Crystal record: Y4P3Bi (Cmmm)

Y4P3Bi was derived from La4Sb3Bi (I4/mmm) by replacing La by Y, then rearranging the Sb and Bi atoms into a pattern of space group Cmmm, then replacing Sb by P.

Method
Structure relaxed by r2SCAN in the program VASP. Relaxed separately: PBEsol (GPAW) and the machine-learned potential PET-OMat-S.

Computing times, on virtual CPUs of a shared Intel Xeon server
Method | k-points | One run
r2SCAN (VASP) | 5×5×8 | not given
PBEsol (GPAW) | 5×5×8 | 3.2 min on 2 CPUs
MS-PBEl (VASP) | 5×5×8 | not given
r2SCAN+rVV10 (VASP) | 5×5×8 | not given
HSE06 (VASP) | 4×4×8 | not given
PET-OMat-S | n/a | under 1 s on 1 CPU
One run is the wall time to compute the 8-atom cell from scratch, at fixed geometry with those k-points, plus any analysis of its bands, orbitals and charges, which differs between methods. HSE06 (VASP) takes its exact exchange from every second k-point along each axis.

The formation energy's elemental references include orthorhombic P. The density of states is a broadened average over interpolated bands, and can be 20% or more from the value at the Fermi level itself.

Properties
Property | Method and value
Formation energy (eV/atom) | r2SCAN gives −1.631, PBEsol gives −1.452, PET-OMat-S gives −1.397
Volume per atom (Å³) | r2SCAN gives 24.92, PBEsol gives 23.89, PET-OMat-S gives 24.87
Bulk modulus (GPa) | PET-OMat-S gives 73
Density of states at E_F (states/eV per atom) | r2SCAN gives 0.10, PBEsol gives 0.14

It has no band gap in r2SCAN, and the states at the Fermi level are mainly Y d and Bi p. It has none in HSE06 either.

Stability
At 0 K, PET-OMat-S finds no imaginary vibration in a supercell of 16 atoms.

Structure
data_Y4P3Bi
_symmetry_space_group_name_H-M 'Cmmm'
_symmetry_Int_Tables_number 65
_cell_length_a 8.298
_cell_length_b 11.693
_cell_length_c 4.109
_cell_angle_alpha 90
_cell_angle_beta 90
_cell_angle_gamma 90
loop_
_atom_site_label
_atom_site_fract_x
_atom_site_fract_y
_atom_site_fract_z
P1 0.25 0.25 0
P2 0 0 0.5
Bi1 0 0.5 0.5
Y1 0 0.2415 0.5
Y2 0.2319 0 0